Relaxed structures: MnCo3Pt2Ni2

In MnCo3Pt2Ni2 at 4 GPa, every Mn atom was replaced by Fe, Mo or Ru. Each began in the structure of MnCo3Pt2Ni2, and the atoms and the lattice relaxed at 4 GPa within its symmetry.

MnCo3Pt2Ni2 (P-4m2), at 4 GPa, spin-polarized, relaxed in PBEsol:
{"group": "P-4m2", "cell": {"a": 3.613, "c": 7.2}, "sites": [["Co", "1a", 0, 0, 0], ["Co", "2g", 0, 0.5, 0.2395], ["Mn", "1d", 0, 0, 0.5], ["Ni", "1b", 0.5, 0.5, 0], ["Ni", "1c", 0.5, 0.5, 0.5], ["Pt", "2g", 0, 0.5, 0.7526]]}

FeCo3Pt2Ni2 (P-4m2), at 4 GPa, spin-polarized, relaxed in PBEsol:
{"group": "P-4m2", "cell": {"a": 3.611, "c": 7.143}, "sites": [["Co", "1a", 0, 0, 0], ["Co", "2g", 0, 0.5, 0.2461], ["Fe", "1d", 0, 0, 0.5], ["Ni", "1b", 0.5, 0.5, 0], ["Ni", "1c", 0.5, 0.5, 0.5], ["Pt", "2g", 0, 0.5, 0.7509]]}

FeCo3Pt2Ni2 (P-4m2), at 4 GPa, spin-polarized, relaxed in r2SCAN:
{"group": "P-4m2", "cell": {"a": 3.661, "c": 7.141}, "sites": [["Co", "1a", 0, 0, 0], ["Co", "2g", 0, 0.5, 0.245], ["Fe", "1d", 0, 0, 0.5], ["Ni", "1b", 0.5, 0.5, 0], ["Ni", "1c", 0.5, 0.5, 0.5], ["Pt", "2g", 0, 0.5, 0.7525]]}

MoCo3Pt2Ni2 (P-4m2), at 4 GPa, spin-polarized, relaxed in PBEsol:
{"group": "P-4m2", "cell": {"a": 3.653, "c": 7.185}, "sites": [["Co", "1a", 0, 0, 0], ["Co", "2g", 0, 0.5, 0.2449], ["Mo", "1d", 0, 0, 0.5], ["Ni", "1b", 0.5, 0.5, 0], ["Ni", "1c", 0.5, 0.5, 0.5], ["Pt", "2g", 0, 0.5, 0.7561]]}

MoCo3Pt2Ni2 (P-4m2), at 4 GPa, spin-polarized, relaxed in r2SCAN:
{"group": "P-4m2", "cell": {"a": 3.698, "c": 7.187}, "sites": [["Co", "1a", 0, 0, 0], ["Co", "2g", 0, 0.5, 0.2414], ["Mo", "1d", 0, 0, 0.5], ["Ni", "1b", 0.5, 0.5, 0], ["Ni", "1c", 0.5, 0.5, 0.5], ["Pt", "2g", 0, 0.5, 0.7564]]}

RuCo3Pt2Ni2 (P-4m2), at 4 GPa, spin-polarized, relaxed in PBEsol:
{"group": "P-4m2", "cell": {"a": 3.623, "c": 7.209}, "sites": [["Co", "1a", 0, 0, 0], ["Co", "2g", 0, 0.5, 0.2455], ["Ni", "1b", 0.5, 0.5, 0], ["Ni", "1c", 0.5, 0.5, 0.5], ["Pt", "2g", 0, 0.5, 0.7568], ["Ru", "1d", 0, 0, 0.5]]}

RuCo3Pt2Ni2 (P-4m2), at 4 GPa, spin-polarized, relaxed in r2SCAN (doubtful):
{"group": "P-4m2", "cell": {"a": 3.695, "c": 7.228}, "sites": [["Co", "1a", 0, 0, 0], ["Co", "2g", 0, 0.5, 0.2418], ["Ni", "1b", 0.5, 0.5, 0], ["Ni", "1c", 0.5, 0.5, 0.5], ["Pt", "2g", 0, 0.5, 0.7593], ["Ru", "1d", 0, 0, 0.5]]}
